Trigonal LiAgBiAsO6 from first principles

LiAgBiAsO6 was built from AgAsO3 (C2/m) by replacing 50% of the As by Bi in an ordered pattern, then replacing 50% of the Ag by Li in an ordered pattern.

Structure relaxed by r2SCAN in our DFT code. Relaxed separately: the hybrid HSE06 (our DFT code), PBEsol (our DFT code) and the machine-learned potential SevenNet-0.

Computing times, on virtual CPUs of a shared AMD EPYC server
Method | k-points | One run
r2SCAN (our DFT code) | 6×6×5 | 2.3 min on 1 CPU
PBEsol (our DFT code) | 6×6×5 | 71 s on 1 CPU
SCAN (VASP) | 6×6×5 | not given
MN15-L (VASP) | 6×6×5 | not given
HSE06 (our DFT code) | 3×3×3 | 50 s on 1 CPU
sX-LDA (VASP) | 3×3×3 | not given
SevenNet-0 | n/a | under 1 s on 1 CPU
One run is the wall time to compute the 10-atom cell from scratch, at fixed geometry with those k-points, plus any analysis of its bands, orbitals and charges, which differs between methods. Semilocal runs correct the energies, forces and stresses of HSE06 (our DFT code) and sX-LDA (VASP) for a coarse k-mesh, and a single run's time leaves them out.

The cell's proportions changed by 34% as it relaxed. Spin-orbit coupling is left out of the properties listed below, though the crystal holds Bi. The HSE06 k-mesh is coarse, which can put its gap about 0.1 eV off.

The crystal is trigonal (R3). Its primitive cell in extended XYZ format, in Å:
10
Lattice="2.6446 -4.5194 -0.6614 2.6333 4.5265 0.6574 -2.6358 0.7403 5.4609" pbc="T T T"
O -0.566 1.014 4.453
O 3.398 0.055 1.153
O 1.715 -0.94 4.166
O 1.127 1.342 1.343
O 0.756 -1.882 0.873
O 1.497 2.609 4.684
Bi 2.641 -1.527 -0.065
As 0.001 2.254 5.66
Li 0.002 -0.241 1.652
Ag 2.64 1.052 3.365

Li has 3 O at 1.97 Å; Ag has 6 O at 2.34 to 2.54 Å; Bi has 6 O at 2.11 to 2.13 Å.

At 0 K, r2SCAN finds no imaginary vibration at the zone centre.

Property | r2SCAN | HSE06 | PBEsol | SevenNet-0
Band gap (eV) | 0.11 | 1.67 | 0.00 | n/a
Formation energy (eV/atom) | −1.129 | −1.012 | −1.075 | −1.059
Volume per atom (Å³) | 12.77 | 13.31 | 12.60 | 13.59
Bulk modulus (GPa) | n/a | n/a | 57 | 41
Harmonic-mean electron mass (m_e) | n/a | 0.384 | n/a | n/a
Shear modulus (GPa) | n/a | n/a | 21 | 13